Relaxed structures: Ba2Fe2OS2F2

A uniaxial stress strained Ba2Fe2OS2F2 along [001]. Positive strain is tensile. The atoms and the rest of the lattice relaxed, so that the only stress is the imposed one.

Ba2Fe2OS2F2 (I4/mmm), spin-polarized, relaxed in PBEsol (VASP):
{"group": "I4/mmm", "cell": {"a": 4.045, "c": 19.099}, "sites": [["Ba", "4e", 0, 0, 0.3356], ["F", "4d", 0, 0.5, 0.25], ["Fe", "4c", 0, 0.5, 0], ["O", "2b", 0, 0, 0.5], ["S", "4e", 0, 0, 0.0835]]}

Ba2Fe2OS2F2 (I4/mmm), -1.2% uniaxial strain along [001], spin-polarized, relaxed in PBEsol (VASP):
{"group": "I4/mmm", "cell": {"a": 4.056, "c": 18.87}, "sites": [["Ba", "4e", 0, 0, 0.3358], ["F", "4d", 0, 0.5, 0.25], ["Fe", "4c", 0, 0.5, 0], ["O", "2b", 0, 0, 0.5], ["S", "4e", 0, 0, 0.0839]]}

Ba2Fe2OS2F2 (I4/mmm), -2.4% uniaxial strain along [001], spin-polarized, relaxed in PBEsol (VASP):
{"group": "I4/mmm", "cell": {"a": 4.068, "c": 18.641}, "sites": [["Ba", "4e", 0, 0, 0.3359], ["F", "4d", 0, 0.5, 0.25], ["Fe", "4c", 0, 0.5, 0], ["O", "2b", 0, 0, 0.5], ["S", "4e", 0, 0, 0.0844]]}

Ba2Fe2OS2F2 (I4/mmm), -3.6% uniaxial strain along [001], spin-polarized, relaxed in PBEsol (VASP):
{"group": "I4/mmm", "cell": {"a": 4.08, "c": 18.412}, "sites": [["Ba", "4e", 0, 0, 0.336], ["F", "4d", 0, 0.5, 0.25], ["Fe", "4c", 0, 0.5, 0], ["O", "2b", 0, 0, 0.5], ["S", "4e", 0, 0, 0.0849]]}

Ba2Fe2OS2F2 (I4/mmm), -3.6% uniaxial strain along [001], other dimensions held, spin-polarized, relaxed in PBEsol (VASP):
{"group": "I4/mmm", "cell": {"a": 4.045, "c": 18.412}, "sites": [["Ba", "4e", 0, 0, 0.3363], ["F", "4d", 0, 0.5, 0.25], ["Fe", "4c", 0, 0.5, 0], ["O", "2b", 0, 0, 0.5], ["S", "4e", 0, 0, 0.0846]]}
